Relaxed structures: Cs2VI3F

A uniaxial stress strained Cs2VI3F along [010]. Positive strain is tensile. Indices refer to the conventional cell of the ordered crystal (Immm). The atoms and the rest of the lattice relaxed, so that the only stress is the imposed one.

Cs2VI3F (Immm), spin-polarized, relaxed in HISS:
{"group": "Immm", "cell": {"a": 4.278, "b": 6.166, "c": 19.742}, "sites": [["Cs", "4i", 0, 0, 0.3467], ["F", "2b", 0, 0.5, 0.5], ["I", "2d", 0, 0.5, 0], ["I", "4i", 0, 0, 0.1486], ["V", "2a", 0, 0, 0]]}

Cs2VI3F (Immm), +1% uniaxial strain along [010], spin-polarized, relaxed in HSE06:
{"group": "Immm", "cell": {"a": 4.295, "b": 6.23, "c": 19.781}, "sites": [["Cs", "4i", 0, 0, 0.347], ["F", "2b", 0, 0.5, 0.5], ["I", "2d", 0, 0.5, 0], ["I", "4i", 0, 0, 0.1475], ["V", "2a", 0, 0, 0]]}

Cs2VI3F (Immm), +1% uniaxial strain along [010], spin-polarized, relaxed in PBEsol:
{"group": "Immm", "cell": {"a": 4.158, "b": 6.134, "c": 19.248}, "sites": [["Cs", "4i", 0, 0, 0.3458], ["F", "2b", 0, 0.5, 0.5], ["I", "2d", 0, 0.5, 0], ["I", "4i", 0, 0, 0.1468], ["V", "2a", 0, 0, 0]]}

Cs2VI3F (Immm), +1% uniaxial strain along [010], spin-polarized, relaxed in r2SCAN:
{"group": "Immm", "cell": {"a": 4.283, "b": 6.218, "c": 19.679}, "sites": [["Cs", "4i", 0, 0, 0.3461], ["F", "2b", 0, 0.5, 0.5], ["I", "2d", 0, 0.5, 0], ["I", "4i", 0, 0, 0.1478], ["V", "2a", 0, 0, 0]]}

Cs2VI3F (Immm), +2% uniaxial strain along [010], spin-polarized, relaxed in HSE06:
{"group": "Immm", "cell": {"a": 4.285, "b": 6.292, "c": 19.754}, "sites": [["Cs", "4i", 0, 0, 0.3468], ["F", "2b", 0, 0.5, 0.5], ["I", "2d", 0, 0.5, 0], ["I", "4i", 0, 0, 0.1475], ["V", "2a", 0, 0, 0]]}

Cs2VI3F (Immm), +2% uniaxial strain along [010], spin-polarized, relaxed in PBEsol:
{"group": "Immm", "cell": {"a": 4.147, "b": 6.195, "c": 19.23}, "sites": [["Cs", "4i", 0, 0, 0.3456], ["F", "2b", 0, 0.5, 0.5], ["I", "2d", 0, 0.5, 0], ["I", "4i", 0, 0, 0.1468], ["V", "2a", 0, 0, 0]]}

Cs2VI3F (Immm), +2% uniaxial strain along [010], spin-polarized, relaxed in r2SCAN:
{"group": "Immm", "cell": {"a": 4.273, "b": 6.279, "c": 19.659}, "sites": [["Cs", "4i", 0, 0, 0.3459], ["F", "2b", 0, 0.5, 0.5], ["I", "2d", 0, 0.5, 0], ["I", "4i", 0, 0, 0.1477], ["V", "2a", 0, 0, 0]]}

Cs2VI3F (Immm), +3% uniaxial strain along [010], spin-polarized, relaxed in HSE06:
{"group": "Immm", "cell": {"a": 4.275, "b": 6.354, "c": 19.727}, "sites": [["Cs", "4i", 0, 0, 0.3466], ["F", "2b", 0, 0.5, 0.5], ["I", "2d", 0, 0.5, 0], ["I", "4i", 0, 0, 0.1475], ["V", "2a", 0, 0, 0]]}

Cs2VI3F (Immm), +3% uniaxial strain along [010], spin-polarized, relaxed in PBEsol:
{"group": "Immm", "cell": {"a": 4.137, "b": 6.256, "c": 19.21}, "sites": [["Cs", "4i", 0, 0, 0.3455], ["F", "2b", 0, 0.5, 0.5], ["I", "2d", 0, 0.5, 0], ["I", "4i", 0, 0, 0.1468], ["V", "2a", 0, 0, 0]]}

Cs2VI3F (Immm), +3% uniaxial strain along [010], spin-polarized, relaxed in r2SCAN:
{"group": "Immm", "cell": {"a": 4.263, "b": 6.341, "c": 19.639}, "sites": [["Cs", "4i", 0, 0, 0.3458], ["F", "2b", 0, 0.5, 0.5], ["I", "2d", 0, 0.5, 0], ["I", "4i", 0, 0, 0.1477], ["V", "2a", 0, 0, 0]]}

Cs2VI3F (Immm), +3% uniaxial strain along [010], spin-polarized, relaxed in HISS:
{"group": "Immm", "cell": {"a": 4.249, "b": 6.35, "c": 19.664}, "sites": [["Cs", "4i", 0, 0, 0.3462], ["F", "2b", 0, 0.5, 0.5], ["I", "2d", 0, 0.5, 0], ["I", "4i", 0, 0, 0.1486], ["V", "2a", 0, 0, 0]]}

Cs2VI3F (Immm), +3% uniaxial strain along [010], other dimensions held, spin-polarized, relaxed in HSE06:
{"group": "Immm", "cell": {"a": 4.307, "b": 6.354, "c": 19.808}, "sites": [["Cs", "4i", 0, 0, 0.3473], ["F", "2b", 0, 0.5, 0.5], ["I", "2d", 0, 0.5, 0], ["I", "4i", 0, 0, 0.1471], ["V", "2a", 0, 0, 0]]}

Cs2VI3F (Immm), +3% uniaxial strain along [010], other dimensions held, spin-polarized, relaxed in PBEsol:
{"group": "Immm", "cell": {"a": 4.173, "b": 6.256, "c": 19.265}, "sites": [["Cs", "4i", 0, 0, 0.346], ["F", "2b", 0, 0.5, 0.5], ["I", "2d", 0, 0.5, 0], ["I", "4i", 0, 0, 0.1465], ["V", "2a", 0, 0, 0]]}

Cs2VI3F (Immm), +3% uniaxial strain along [010], other dimensions held, spin-polarized, relaxed in r2SCAN:
{"group": "Immm", "cell": {"a": 4.296, "b": 6.341, "c": 19.695}, "sites": [["Cs", "4i", 0, 0, 0.3463], ["F", "2b", 0, 0.5, 0.5], ["I", "2d", 0, 0.5, 0], ["I", "4i", 0, 0, 0.1474], ["V", "2a", 0, 0, 0]]}
